Computed properties of Zr3InN (Pm-3m)

Zr3InN was derived from Ti3InN (Pm-3m) by replacing Ti by Zr.

Method
r2SCAN: meta-GGA DFT (our DFT code), gave the structure
PBEsol: plane-wave DFT (our DFT code), relaxed for itself
MACE-MPA-0: machine-learned potential, relaxed for itself

Computing times, on virtual CPUs of a shared AMD EPYC server
Method | k-points | One run
r2SCAN (our DFT code) | 10×10×10 | 22 s on 1 CPU
PBEsol (our DFT code) | 10×10×10 | 13 s on 1 CPU
mTASK (VASP) | 10×10×10 | not given
r2SCAN+rVV10 (our DFT code) | 10×10×10 | 13 s on 1 CPU
HSE06 (our DFT code) | 10×10×10 | 24 s on 8 CPUs
HISS (our DFT code) | 10×10×10 | 24 s on 8 CPUs
MACE-MPA-0 | n/a | under 1 s on 1 CPU
One run is the wall time to compute the 5-atom cell from scratch, at fixed geometry with those k-points, plus any analysis of its bands, orbitals and charges, which differs between methods.

Structure
data_Zr3InN
_symmetry_space_group_name_H-M 'Pm-3m'
_symmetry_Int_Tables_number 221
_cell_length_a 4.509
_cell_length_b 4.509
_cell_length_c 4.509
_cell_angle_alpha 90
_cell_angle_beta 90
_cell_angle_gamma 90
loop_
_atom_site_label
_atom_site_fract_x
_atom_site_fract_y
_atom_site_fract_z
N1 0.5 0.5 0.5
Zr1 0 0.5 0.5
In1 0 0 0

Properties
Formation energy (eV/atom): r2SCAN gives −0.969, PBEsol gives −0.975, MACE-MPA-0 gives −0.952
Volume per atom (Å³): r2SCAN gives 18.33, PBEsol gives 17.84, MACE-MPA-0 gives 18.37
Bulk modulus (GPa): PBEsol gives 150, MACE-MPA-0 gives 138
Shear modulus (GPa): PBEsol gives 12, MACE-MPA-0 gives 70
Highest TO phonon at Γ (cm⁻¹): r2SCAN gives 482, PBEsol gives 517, MACE-MPA-0 gives 331

It has no band gap in r2SCAN. It has none in HSE06 or HISS either.

Stability
At 0 K, r2SCAN finds no imaginary vibration at the zone centre, though the hybrid HSE06 in our DFT code finds it unstable against strain.